Computed properties of NaIn2GaF6 (Fm-3m)

This crystal was built from NaTl2GaF6 (Fm-3m) by replacing Tl by In.

How was it computed?
Structure relaxed by HSE06 in the program VASP. Also run on that structure: MS2 (GPAW). Relaxed separately: r2SCAN (VASP) and the machine-learned potential PET-MAD-S 1.6.

Computing times, on virtual CPUs of a shared Intel Xeon server
Method | k-points | One run
HSE06 (VASP) | 4×4×4 | not given
r2SCAN (VASP) | 6×6×6 | not given
MS2 (GPAW) | 6×6×6 | 3.3 min on 2 CPUs
HSE06+BSE (VASP) | 4×4×4 | not given
PET-MAD-S 1.6 | n/a | under 1 s on 1 CPU
One run is the wall time to compute the 10-atom cell from scratch, at fixed geometry with those k-points, plus any analysis of its bands, orbitals and charges, which differs between methods. Semilocal runs correct the energies, forces and stresses of HSE06 (VASP) for a coarse k-mesh, and a single run's time leaves them out. The time of a method with +BSE in its name includes its semilocal bands and screening, but not the run whose gap it borrows.

Where are the atoms?
The crystal is cubic (Fm-3m). Its primitive cell in fractional coordinates:
a, b, c = 6.01, 6.01, 6.01 Å; α, β, γ = 60°, 60°, 60°
F 0.7252 0.2748 0.2748
F 0.2748 0.7252 0.7252
F 0.2748 0.7252 0.2748
F 0.7252 0.2748 0.7252
F 0.2748 0.2748 0.7252
F 0.7252 0.7252 0.2748
Na 0 0 0
Ga 0.5 0.5 0.5
In 0.25 0.25 0.25
In 0.75 0.75 0.75

Na has 6 F at 2.34 Å; Ga has 6 F at 1.91 Å.

What is known of its stability?
At 0 K, PBEsol in the program VASP finds a vibration that is very soft or unstable.

What does the calculation predict?
Property | Method and value
Band gap (eV) | HSE06 gives 4.19, r2SCAN gives 3.44, MS2 gives 3.16
Formation energy (eV/atom) | HSE06 gives −2.382, r2SCAN gives −2.515, PET-MAD-S 1.6 gives −2.521
Volume per atom (Å³) | HSE06 gives 15.35, r2SCAN gives 14.74, PET-MAD-S 1.6 gives 14.87
Bulk modulus (GPa) | PET-MAD-S 1.6 gives 53
Harmonic-mean electron mass (m_e) | r2SCAN gives 0.468
Harmonic-mean hole mass (m_e) | r2SCAN gives 1.84

In HSE06 the gap is direct; the valence edge is mainly In s and F p. TASK in the program GPAW has no result, as it didn't converge within the allowed steps. Excitons were added by the Bethe-Salpeter equation (HSE06+BSE, in VASP), on PBEsol bands moved rigidly to the gap of HSE06. The equation's k-mesh and limited bands can put its refractive index 5% off, or 10% near the absorption edge. HSE06's gap is often 1 to 3 eV too narrow in a wide-gap crystal, and about 1 eV in a thin film, which puts the excitons too low by as much, and an index up to 15% too high. In HSE06+BSE, the mean refractive index at 589 nm is 2.14.